Relaxed structures: Cu2HgSnS2Se2

The amount of Cl in Cu2HgSnS2Se2 was varied, by putting it in place of one Se atom in cells of 32 and 16 atoms. In each cell the atoms and the lattice relaxed.

Cl substituting for Se in Cu2HgSnS2Se2 (Fmm2), 12.5% Cl, spin-polarized, relaxed in r2SCAN (VASP):
32
Lattice="0 -8.0556 0.0838 -8.0378 3.9689 5.6552 -8.0378 4.0867 -5.739" pbc="T T T"
Se -8.128 2.045 -4.355
Se -8.068 -2.034 -4.27
Sn -4.019 0.019 -2.661
Sn -8.048 4.033 -2.735
Hg -4.019 -4.018 -2.632
Hg -8.158 0.044 -2.591
Hg -12.057 4.462 -2.586
Sn -12.057 0.31 -2.513
S -5.966 0.09 -1.169
S -2.071 0.09 -1.169
S -14.141 3.884 -1.172
S -9.972 3.884 -1.172
S -6.126 -4.019 -1.095
S -1.912 -4.019 -1.095
S -14.016 -0.162 -0.964
S -10.098 -0.162 -0.964
Cu -6.076 -1.944 -0.172
Cu -1.962 -1.944 -0.172
Cu -14.093 1.902 0.019
Cu -10.021 1.902 0.019
Cu -6 2.065 0.005
Cu -14.12 5.866 0.002
Cu -2.037 -5.99 0.089
Cu -9.994 -2.19 0.086
Cl -4.019 -1.826 1.081
Se -12.057 5.909 1.306
Se -7.948 -2.041 1.384
Se -8.008 1.935 1.385
Se -12.057 2.017 1.358
Se -4.019 -5.814 1.46
Sn -8.028 -0.054 3.004
Hg -7.917 -4.042 3.148

Cl substituting for Se in Cu2HgSnS2Se2 (Fmm2), 12.5% Cl, spin-polarized, relaxed in PBEsol (GPAW):
32
Lattice="0 -7.9959 0.0883 -7.9813 3.936 5.6226 -7.9813 4.0599 -5.7109" pbc="T T T"
Se -8.068 2.015 -4.352
Se -8.008 -2.001 -4.261
Sn -3.991 0.023 -2.651
Sn -7.987 4.004 -2.727
Hg -3.991 -3.987 -2.606
Hg -8.102 0.049 -2.573
Hg -11.972 4.403 -2.591
Sn -11.972 0.359 -2.5
S -5.943 0.095 -1.154
S -2.038 0.095 -1.154
S -14.028 3.844 -1.16
S -9.916 3.844 -1.16
S -6.065 -3.988 -1.072
S -1.917 -3.988 -1.072
S -13.927 -0.174 -0.951
S -10.017 -0.174 -0.951
Cu -6.021 -1.925 -0.15
Cu -1.96 -1.925 -0.15
Cu -13.992 1.88 0.014
Cu -9.952 1.88 0.014
Cu -5.956 2.053 0.015
Cu -14.015 5.806 -0.006
Cu -2.025 -5.942 0.103
Cu -9.929 -2.19 0.082
Cl -3.991 -1.763 1.062
Se -11.972 1.984 1.332
Se -11.972 5.88 1.276
Se -7.894 -2.045 1.359
Se -7.954 1.936 1.361
Se -3.991 -5.773 1.459
Sn -7.975 -0.056 2.984
Hg -7.86 -4.011 3.138

Cl substituting for Se in Cu2HgSnS2Se2 (Fmm2), 25% Cl, spin-polarized, relaxed in r2SCAN (VASP):
16
Lattice="0 -3.8925 -5.6989 0 -4.1154 5.8569 -8.0113 0 0" pbc="T T T"
Sn 0 -3.997 -2.68
Hg -4.006 -3.567 -2.529
S -6.086 -4.146 -1.104
S -1.925 -4.146 -1.104
Cu -6.104 -2.108 -0.094
Cu -1.907 -2.108 -0.094
Cu -6.011 -6.06 0.202
Cu -2 -6.06 0.202
Cl -4.006 -1.927 1.114
Se 0 -2.107 1.411
Se -4.006 -5.831 1.54
Se 0 -6.099 1.59
Hg 0 -4.017 3.283
Sn -4.006 -3.786 3.293
S -5.987 -4.181 4.82
S -2.024 -4.181 4.82

Cl substituting for Se in Cu2HgSnS2Se2 (Fmm2), 25% Cl, spin-polarized, relaxed in PBEsol (GPAW):
16
Lattice="0 -3.891 -5.6584 0 -4.0808 5.7927 -7.9722 0 0" pbc="T T T"
Sn 0 -3.975 -2.658
Hg -3.986 -3.593 -2.504
S -6.043 -4.127 -1.075
S -1.929 -4.127 -1.075
Cu -6.051 -2.093 -0.09
Cu -1.921 -2.093 -0.09
Cu -5.985 -6.041 0.181
Cu -1.987 -6.041 0.181
Cl -3.986 -1.899 1.121
Se 0 -2.079 1.368
Se 0 -6.042 1.539
Se -3.986 -5.838 1.492
Hg 0 -3.98 3.22
Sn -3.986 -3.781 3.224
S -5.967 -4.142 4.762
S -2.006 -4.142 4.762
